Relaxed structures: CuGaSe2

Biaxial strain was applied to CuGaSe2 in the (100) plane. Positive strain is tensile. The atoms and the rest of the lattice relaxed, so that the only stress is the imposed one.

CuGaSe2 (I-42d), relaxed in r2SCAN+D4 (our DFT code):
{"group": "I-42d", "cell": {"a": 5.583, "c": 11.049}, "sites": [["Cu", "4a", 0, 0, 0], ["Ga", "4b", 0, 0, 0.5], ["Se", "8d", 0.246, 0.75, 0.125]]}

CuGaSe2 (I-42d), relaxed in optB88-vdW (SIESTA):
{"group": "I-42d", "cell": {"a": 5.724, "c": 11.355}, "sites": [["Cu", "4a", 0, 0, 0], ["Ga", "4b", 0, 0, 0.5], ["Se", "8d", 0.2456, 0.75, 0.125]]}

CuGaSe2 (I-42d), -0.5% biaxial strain in the (100) plane, relaxed in HSE06 (our DFT code):
{"group": "I2_12_12_1", "cell": {"a": 5.622, "b": 5.682, "c": 11.055}, "sites": [["Cu", "4c", 0, 0.25, 0.6247], ["Ga", "4c", 0, 0.25, 0.1252], ["Se", "4a", 0.2493, 0.5, 0.25], ["Se", "4b", 0.25, 0.0017, 0]]}

CuGaSe2 (I-42d), -0.5% biaxial strain in the (100) plane, relaxed in PBEsol (our DFT code):
{"group": "I2_12_12_1", "cell": {"a": 5.542, "b": 5.603, "c": 11.019}, "sites": [["Cu", "4c", 0, 0.25, 0.6248], ["Ga", "4c", 0, 0.25, 0.1252], ["Se", "4a", 0.2415, 0.5, 0.75], ["Se", "4b", 0.25, 0.0077, 0.5]]}

CuGaSe2 (I-42d), -0.5% biaxial strain in the (100) plane, relaxed in r2SCAN (our DFT code):
{"group": "I2_12_12_1", "cell": {"a": 5.58, "b": 5.64, "c": 11.044}, "sites": [["Cu", "4c", 0, 0.25, 0.6248], ["Ga", "4c", 0, 0.25, 0.1252], ["Se", "4a", 0.2459, 0.5, 0.75], ["Se", "4b", 0.25, 0.0032, 0.5]]}

CuGaSe2 (I-42d), -0.5% biaxial strain in the (100) plane, relaxed in r2SCAN+D4 (our DFT code):
{"group": "I2_12_12_1", "cell": {"a": 5.555, "b": 5.616, "c": 10.995}, "sites": [["Cu", "4c", 0, 0.25, 0.6248], ["Ga", "4c", 0, 0.25, 0.1252], ["Se", "4a", 0.2456, 0.5, 0.75], ["Se", "4b", 0.25, 0.0035, 0.5]]}

CuGaSe2 (I-42d), -0.5% biaxial strain in the (100) plane, relaxed in HISS (our DFT code):
{"group": "I2_12_12_1", "cell": {"a": 5.598, "b": 5.658, "c": 10.976}, "sites": [["Cu", "4c", 0, 0.25, 0.6247], ["Ga", "4c", 0, 0.25, 0.1252], ["Se", "4a", 0.2467, 0.5, 0.25], ["Se", "4b", 0.25, 0.0044, 0]]}

CuGaSe2 (I-42d), +0.5% biaxial strain in the (100) plane, relaxed in HSE06 (our DFT code):
{"group": "I2_12_12_1", "cell": {"a": 5.617, "b": 5.679, "c": 11.166}, "sites": [["Cu", "4c", 0, 0.25, 0.6247], ["Ga", "4c", 0, 0.25, 0.1252], ["Se", "4a", 0.2492, 0, 0.25], ["Se", "4b", 0.25, 0.4981, 0]]}

CuGaSe2 (I-42d), +0.5% biaxial strain in the (100) plane, relaxed in PBEsol (our DFT code):
{"group": "I2_12_12_1", "cell": {"a": 5.536, "b": 5.597, "c": 11.13}, "sites": [["Cu", "4c", 0, 0.25, 0.6248], ["Ga", "4c", 0, 0.25, 0.1251], ["Se", "4a", 0.2414, 0, 0.75], ["Se", "4b", 0.25, 0.4922, 0.5]]}

CuGaSe2 (I-42d), +0.5% biaxial strain in the (100) plane, relaxed in r2SCAN (our DFT code):
{"group": "I2_12_12_1", "cell": {"a": 5.575, "b": 5.636, "c": 11.155}, "sites": [["Cu", "4c", 0, 0.25, 0.6248], ["Ga", "4c", 0, 0.25, 0.1252], ["Se", "4a", 0.2459, 0, 0.75], ["Se", "4b", 0.25, 0.4968, 0.5]]}

CuGaSe2 (I-42d), +0.5% biaxial strain in the (100) plane, relaxed in r2SCAN+D4 (our DFT code):
{"group": "I2_12_12_1", "cell": {"a": 5.55, "b": 5.611, "c": 11.106}, "sites": [["Cu", "4c", 0, 0.25, 0.6248], ["Ga", "4c", 0, 0.25, 0.1252], ["Se", "4a", 0.2455, 0, 0.75], ["Se", "4b", 0.25, 0.4965, 0.5]]}

CuGaSe2 (I-42d), +0.5% biaxial strain in the (100) plane, relaxed in HISS (our DFT code):
{"group": "I2_12_12_1", "cell": {"a": 5.594, "b": 5.654, "c": 11.086}, "sites": [["Cu", "4c", 0, 0.25, 0.6247], ["Ga", "4c", 0, 0.25, 0.1252], ["Se", "4a", 0.2464, 0, 0.25], ["Se", "4b", 0.25, 0.4954, 0]]}

CuGaSe2 (I-42d), +1% biaxial strain in the (100) plane, relaxed in HSE06 (our DFT code):
{"group": "I2_12_12_1", "cell": {"a": 5.585, "b": 5.707, "c": 11.221}, "sites": [["Cu", "4c", 0, 0.25, 0.6244], ["Ga", "4c", 0, 0.25, 0.1254], ["Se", "4a", 0.2496, 0, 0.25], ["Se", "4b", 0.25, 0.4976, 0]]}

CuGaSe2 (I-42d), +1% biaxial strain in the (100) plane, relaxed in PBEsol (our DFT code):
{"group": "I2_12_12_1", "cell": {"a": 5.503, "b": 5.625, "c": 11.186}, "sites": [["Cu", "4c", 0, 0.25, 0.6247], ["Ga", "4c", 0, 0.25, 0.1253], ["Se", "4a", 0.2409, 0, 0.75], ["Se", "4b", 0.25, 0.4925, 0.5]]}

CuGaSe2 (I-42d), +1% biaxial strain in the (100) plane, relaxed in r2SCAN (our DFT code):
{"group": "I2_12_12_1", "cell": {"a": 5.542, "b": 5.664, "c": 11.21}, "sites": [["Cu", "4c", 0, 0.25, 0.6246], ["Ga", "4c", 0, 0.25, 0.1253], ["Se", "4a", 0.2454, 0, 0.75], ["Se", "4b", 0.25, 0.4972, 0.5]]}

CuGaSe2 (I-42d), +1% biaxial strain in the (100) plane, relaxed in r2SCAN+D4 (our DFT code):
{"group": "I2_12_12_1", "cell": {"a": 5.517, "b": 5.639, "c": 11.161}, "sites": [["Cu", "4c", 0, 0.25, 0.6245], ["Ga", "4c", 0, 0.25, 0.1254], ["Se", "4a", 0.2451, 0, 0.75], ["Se", "4b", 0.25, 0.4969, 0.5]]}

CuGaSe2 (I-42d), +1% biaxial strain in the (100) plane, relaxed in HISS (our DFT code):
{"group": "I2_12_12_1", "cell": {"a": 5.563, "b": 5.682, "c": 11.141}, "sites": [["Cu", "4c", 0, 0.25, 0.6244], ["Ga", "4c", 0, 0.25, 0.1254], ["Se", "4a", 0.2468, 0, 0.25], ["Se", "4b", 0.25, 0.4948, 0]]}

CuGaSe2 (I-42d), +1% biaxial strain in the (100) plane, relaxed in optB88-vdW (SIESTA):
{"group": "I2_12_12_1", "cell": {"a": 5.651, "b": 5.782, "c": 11.469}, "sites": [["Cu", "4c", 0, 0.25, 0.6244], ["Ga", "4c", 0, 0.25, 0.1254], ["Se", "4a", 0.2443, 0, 0.75], ["Se", "4b", 0.25, 0.4965, 0.5]]}

CuGaSe2 (I-42d), +1% biaxial strain in the (100) plane, other dimensions held, relaxed in HSE06 (our DFT code):
{"group": "I2_12_12_1", "cell": {"a": 5.651, "b": 5.707, "c": 11.221}, "sites": [["Cu", "4c", 0, 0.25, 0.6248], ["Ga", "4c", 0, 0.25, 0.1252], ["Se", "4a", 0.2483, 0, 0.25], ["Se", "4b", 0.25, 0.4974, 0]]}

CuGaSe2 (I-42d), +1% biaxial strain in the (100) plane, other dimensions held, relaxed in PBEsol (our DFT code):
{"group": "I2_12_12_1", "cell": {"a": 5.569, "b": 5.625, "c": 11.186}, "sites": [["Cu", "4c", 0, 0.25, 0.6248], ["Ga", "4c", 0, 0.25, 0.1251], ["Se", "4a", 0.2416, 0, 0.75], ["Se", "4b", 0.25, 0.4924, 0.5]]}

CuGaSe2 (I-42d), +1% biaxial strain in the (100) plane, other dimensions held, relaxed in r2SCAN (our DFT code):
{"group": "I2_12_12_1", "cell": {"a": 5.608, "b": 5.664, "c": 11.21}, "sites": [["Cu", "4c", 0, 0.25, 0.6248], ["Ga", "4c", 0, 0.25, 0.1252], ["Se", "4a", 0.2464, 0, 0.75], ["Se", "4b", 0.25, 0.4972, 0.5]]}

CuGaSe2 (I-42d), +1% biaxial strain in the (100) plane, other dimensions held, relaxed in r2SCAN+D4 (our DFT code):
{"group": "I2_12_12_1", "cell": {"a": 5.583, "b": 5.639, "c": 11.161}, "sites": [["Cu", "4c", 0, 0.25, 0.6248], ["Ga", "4c", 0, 0.25, 0.1252], ["Se", "4a", 0.246, 0, 0.75], ["Se", "4b", 0.25, 0.4968, 0.5]]}

CuGaSe2 (I-42d), +1% biaxial strain in the (100) plane, other dimensions held, relaxed in HISS (our DFT code):
{"group": "I2_12_12_1", "cell": {"a": 5.626, "b": 5.682, "c": 11.141}, "sites": [["Cu", "4c", 0, 0.25, 0.6247], ["Ga", "4c", 0, 0.25, 0.1252], ["Se", "4a", 0.2455, 0, 0.25], ["Se", "4b", 0.25, 0.4946, 0]]}
